Relaxed structures: Sc3CoCu2

One point defect at a time was put into Sc3CoCu2: Sc vacancy (8-fold site); Sc vacancy (14-fold site). The perfect cell has 24 atoms. Its lattice was held, and the atoms relaxed.

Sc3CoCu2 (Cmmm), spin-polarized, relaxed in r2SCAN:
{"group": "Cmmm", "cell": {"a": 4.552, "b": 13.632, "c": 3.19}, "sites": [["Co", "2c", 0, 0.5, 0.5], ["Cu", "4j", 0, 0.1637, 0.5], ["Sc", "2a", 0, 0, 0], ["Sc", "4i", 0, 0.3385, 0]]}

A neutral Sc vacancy (8-fold site) in Sc3CoCu2 (Cmmm), 24-atom cell, spin-polarized, relaxed in r2SCAN:
{"group": "C2/m", "cell": {"a": 7.837, "b": 13.632, "c": 7.837, "beta": 108.98}, "sites": [["Co", "4i", 0.0834, 0.5, 0.8577], ["Co", "4i", 0.1409, 0, 0.4276], ["Cu", "8j", 0.1286, 0.3401, 0.3655], ["Cu", "8j", 0.1475, 0.1977, 0.8553], ["Sc", "2d", 0, 0.5, 0.5], ["Sc", "4g", 0, 0.3425, 0], ["Sc", "4h", 0, 0.1737, 0.5], ["Sc", "4i", 0.2076, 0, 0.7836], ["Sc", "8j", 0.2107, 0.1341, 0.2174]]}

A neutral Sc vacancy (8-fold site) in Sc3CoCu2 (Cmmm), 24-atom cell, spin-polarized, relaxed in PBEsol:
{"group": "C2/m", "cell": {"a": 7.726, "b": 13.438, "c": 7.726, "beta": 108.35}, "sites": [["Co", "4i", 0.072, 0.5, 0.8556], ["Co", "4i", 0.1421, 0, 0.4381], ["Cu", "8j", 0.1309, 0.3409, 0.3643], ["Cu", "8j", 0.1482, 0.2001, 0.8545], ["Sc", "2d", 0, 0.5, 0.5], ["Sc", "4g", 0, 0.343, 0], ["Sc", "4h", 0, 0.1743, 0.5], ["Sc", "4i", 0.2021, 0, 0.7871], ["Sc", "8j", 0.2094, 0.1277, 0.2174]]}

A neutral Sc vacancy (14-fold site) in Sc3CoCu2 (Cmmm), 24-atom cell, spin-polarized, relaxed in r2SCAN:
23
Lattice="4.5519 0 6.3792 -4.5519 0 6.3792 2.2759 -6.8158 3.1896" pbc="T T T"
Cu 0.459 -2.319 4.427
Cu 2.281 -4.451 4.675
Co 2.289 -0.067 4.672
Sc -0.125 -4.418 6.344
Sc -0.217 -0.305 6.331
Sc 2.276 -6.643 6.379
Sc 2.276 -2.189 6.379
Sc -4.335 -0.305 6.428
Co -0.017 -6.493 7.914
Cu 2.271 -4.451 8.083
Co 2.263 -0.067 8.086
Cu -2.275 -4.867 8.154
Cu 0.457 -2.281 8.267
Cu 4.093 -2.319 8.331
Sc -2.29 -2.097 8.862
Sc 4.552 -4.81 9.569
Sc 0 -4.574 9.569
Sc 2.29 -2.097 10.275
Cu -0.457 -2.281 10.87
Cu 2.275 -4.867 10.983
Co 0.017 -6.493 11.223
Sc 2.276 -6.81 12.758
Sc 0.125 -4.418 12.794

A neutral Sc vacancy (14-fold site) in Sc3CoCu2 (Cmmm), 24-atom cell, spin-polarized, relaxed in PBEsol:
23
Lattice="4.5218 0 6.2641 -4.5218 0 6.2641 2.2609 -6.7189 3.1321" pbc="T T T"
Cu 0.489 -2.315 4.323
Co 2.275 -0.064 4.523
Cu 2.269 -4.351 4.576
Sc -0.108 -4.348 6.216
Sc -0.264 -0.317 6.206
Sc 2.261 -6.551 6.264
Sc 2.261 -2.064 6.264
Sc -4.258 -0.317 6.322
Co -0.015 -6.394 7.758
Cu -2.256 -4.792 8
Cu 2.253 -4.351 7.952
Co 2.247 -0.064 8.005
Cu 0.484 -2.244 8.129
Cu 4.033 -2.315 8.206
Sc -2.269 -2.069 8.638
Sc 4.522 -4.859 9.396
Sc 0 -4.513 9.396
Sc 2.269 -2.069 10.154
Cu -0.484 -2.244 10.664
Cu 2.256 -4.792 10.792
Co 0.015 -6.394 11.035
Sc 2.261 -6.713 12.528
Sc 0.108 -4.348 12.576
